Relaxed structures: V5Ru2Fe

A uniaxial stress strained V5Ru2Fe along [001]. Positive strain is tensile. The atoms and the rest of the lattice relaxed, so that the only stress is the imposed one.

V5Ru2Fe (I4/mmm), relaxed in PBEsol (VASP):
{"group": "I4/mmm", "cell": {"a": 4.125, "c": 11.761}, "sites": [["Fe", "2b", 0, 0, 0.5], ["Ru", "4e", 0, 0, 0.2518], ["V", "2a", 0, 0, 0], ["V", "8g", 0, 0.5, 0.1192]]}

V5Ru2Fe (I4/mmm), -2% uniaxial strain along [001], relaxed in r2SCAN (VASP):
{"group": "I4/mmm", "cell": {"a": 4.179, "c": 11.59}, "sites": [["Fe", "2b", 0, 0, 0.5], ["Ru", "4e", 0, 0, 0.2525], ["V", "2a", 0, 0, 0], ["V", "8g", 0, 0.5, 0.12]]}

V5Ru2Fe (I4/mmm), -2% uniaxial strain along [001], relaxed in PBEsol (VASP):
{"group": "I4/mmm", "cell": {"a": 4.149, "c": 11.525}, "sites": [["Fe", "2b", 0, 0, 0.5], ["Ru", "4e", 0, 0, 0.2521], ["V", "2a", 0, 0, 0], ["V", "8g", 0, 0.5, 0.1197]]}

V5Ru2Fe (I4/mmm), -1% uniaxial strain along [001], relaxed in r2SCAN (VASP):
{"group": "I4/mmm", "cell": {"a": 4.168, "c": 11.708}, "sites": [["Fe", "2b", 0, 0, 0.5], ["Ru", "4e", 0, 0, 0.2524], ["V", "2a", 0, 0, 0], ["V", "8g", 0, 0.5, 0.1198]]}

V5Ru2Fe (I4/mmm), -1% uniaxial strain along [001], relaxed in PBEsol (VASP):
{"group": "I4/mmm", "cell": {"a": 4.137, "c": 11.643}, "sites": [["Fe", "2b", 0, 0, 0.5], ["Ru", "4e", 0, 0, 0.252], ["V", "2a", 0, 0, 0], ["V", "8g", 0, 0.5, 0.1194]]}

V5Ru2Fe (I4/mmm), +1% uniaxial strain along [001], relaxed in r2SCAN (VASP):
{"group": "I4/mmm", "cell": {"a": 4.146, "c": 11.945}, "sites": [["Fe", "2b", 0, 0, 0.5], ["Ru", "4e", 0, 0, 0.2521], ["V", "2a", 0, 0, 0], ["V", "8g", 0, 0.5, 0.1194]]}

V5Ru2Fe (I4/mmm), +1% uniaxial strain along [001], relaxed in PBEsol (VASP):
{"group": "I4/mmm", "cell": {"a": 4.114, "c": 11.878}, "sites": [["Fe", "2b", 0, 0, 0.5], ["Ru", "4e", 0, 0, 0.2516], ["V", "2a", 0, 0, 0], ["V", "8g", 0, 0.5, 0.1189]]}

V5Ru2Fe (I4/mmm), +2% uniaxial strain along [001], relaxed in r2SCAN (VASP):
{"group": "I4/mmm", "cell": {"a": 4.135, "c": 12.063}, "sites": [["Fe", "2b", 0, 0, 0.5], ["Ru", "4e", 0, 0, 0.252], ["V", "2a", 0, 0, 0], ["V", "8g", 0, 0.5, 0.1192]]}

V5Ru2Fe (I4/mmm), +2% uniaxial strain along [001], relaxed in PBEsol (VASP):
{"group": "I4/mmm", "cell": {"a": 4.103, "c": 11.996}, "sites": [["Fe", "2b", 0, 0, 0.5], ["Ru", "4e", 0, 0, 0.2513], ["V", "2a", 0, 0, 0], ["V", "8g", 0, 0.5, 0.1187]]}

V5Ru2Fe (I4/mmm), +2% uniaxial strain along [001], other dimensions held, relaxed in r2SCAN (VASP):
{"group": "I4/mmm", "cell": {"a": 4.156, "c": 12.063}, "sites": [["Fe", "2b", 0, 0, 0.5], ["Ru", "4e", 0, 0, 0.2521], ["V", "2a", 0, 0, 0], ["V", "8g", 0, 0.5, 0.1194]]}

V5Ru2Fe (I4/mmm), +2% uniaxial strain along [001], other dimensions held, relaxed in PBEsol (VASP):
{"group": "I4/mmm", "cell": {"a": 4.125, "c": 11.996}, "sites": [["Fe", "2b", 0, 0, 0.5], ["Ru", "4e", 0, 0, 0.2515], ["V", "2a", 0, 0, 0], ["V", "8g", 0, 0.5, 0.119]]}
